Ti4AsSb2Bi (P2/m)

Ti4AsSb2Bi was built from Sc4AsSb2Bi (P2/m) by replacing Sc by Ti.

Method
PBEsol: plane-wave DFT (GPAW), gave the structure
HSE06: hybrid DFT (VASP), at the PBEsol geometry
MACE-MPA-0: machine-learned potential, relaxed for itself

Computing times, on virtual CPUs of a shared Intel Xeon server
Method | k-points | One run
PBEsol (GPAW) | 6×9×6 | 2 min on 8 CPUs
r2SCAN (VASP) | 6×9×6 | not given
MS-B86bl (VASP) | 6×9×6 | not given
HSE06 (VASP) | 6×8×6 | not given
MACE-MPA-0 | n/a | under 1 s on 1 CPU
One run is the wall time to compute the 8-atom cell from scratch, at fixed geometry with those k-points, plus any analysis of its bands, orbitals and charges, which differs between methods. HSE06 (VASP) takes its exact exchange from every second k-point along each axis.

HSE06 tends to make a metal's bands too wide and its moments too large, so a GGA is often nearer to measurement. The density of states is a broadened average over interpolated bands, and can be 20% or more from the value at the Fermi level itself.

Properties
Method | Formation energy (eV/atom) | Volume per atom (Å³) | Bulk modulus (GPa) | Density of states at E_F (states/eV per atom)
PBEsol | −0.428 | 20.37 | n/a | 0.66
HSE06 | n/a | n/a | n/a | 0.41
MACE-MPA-0 | −0.368 | 20.90 | 84 | n/a

It has no band gap in PBEsol, and the states at the Fermi level are mainly Ti d. It has none in HSE06 either.

Stability
At 0 K, MACE-MPA-0 finds it unstable, with imaginary vibration at the zone centre (down to 56i cm⁻¹).

Structure
Monoclinic, P2/m (No. 10), with a = 6.693 Å, b = 3.802 Å, c = 6.782 Å, β = 109.2°
Ti 2m (0.221, 0, 0.713), 2n (0.235, 1/2, 0.283)
As 1f (0, 1/2, 1/2)
Sb 1e (1/2, 1/2, 0), 1g (1/2, 0, 1/2)
Bi 1a (0, 0, 0)